Relaxed structures: SrCaZr2O6

In SrCaZr2O6, every Zr atom was replaced by Ti or Nb. Each began in the structure of SrCaZr2O6, and the atoms and the lattice relaxed within its symmetry.

SrCaTi2O6 (P4/mmm), held on the lattice of SrCaZr2O6, relaxed in PBE (VASP):
{"group": "P4/mmm", "cell": {"a": 4.157, "c": 8.312}, "sites": [["Ca", "1c", 0.5, 0.5, 0], ["O", "1a", 0, 0, 0], ["O", "1b", 0, 0, 0.5], ["O", "4i", 0, 0.5, 0.2429], ["Sr", "1d", 0.5, 0.5, 0.5], ["Ti", "2g", 0, 0, 0.2442]]}
